Relaxed structures: CaCo2As2

The amount of Cu in CaCo2As2 was varied, by putting it in place of one Co atom in cells of 25 and 10 atoms. In each cell the atoms and the lattice relaxed.

Cu substituting for Co in CaCo2As2 (I4/mmm), 10% Cu, spin-polarized, relaxed in PBEsol (GPAW):
{"group": "I-4", "cell": {"a": 8.902, "c": 10.076}, "sites": [["As", "4e", 0, 0, 0.3668], ["As", "8g", 0.0998, 0.7005, 0.8657], ["As", "8g", 0.1024, 0.7058, 0.1302], ["Ca", "2a", 0, 0, 0], ["Ca", "8g", 0.0996, 0.6999, 0.5001], ["Co", "2d", 0, 0.5, 0.75], ["Co", "8g", 0.0997, 0.2004, 0.7487], ["Co", "8g", 0.1005, 0.1991, 0.251], ["Cu", "2c", 0, 0.5, 0.25]]}

Cu substituting for Co in CaCo2As2 (I4/mmm), 25% Cu, spin-polarized, relaxed in PBEsol (GPAW):
10
Lattice="-3.9973 -3.9973 0 3.9949 -3.9949 0 -1.9974 1.9974 5.0593" pbc="T T T"
Ca -3.996 -3.996 0
Ca -0.002 -3.997 0
As -1.949 -1.996 1.319
As 1.948 -2 1.319
Co -1.999 -3.997 2.53
Cu -3.997 -1.999 2.53
Co -0.001 -1.998 2.53
Co -1.998 -0.001 2.53
As 0.001 -3.946 3.74
As -0.003 -0.05 3.74
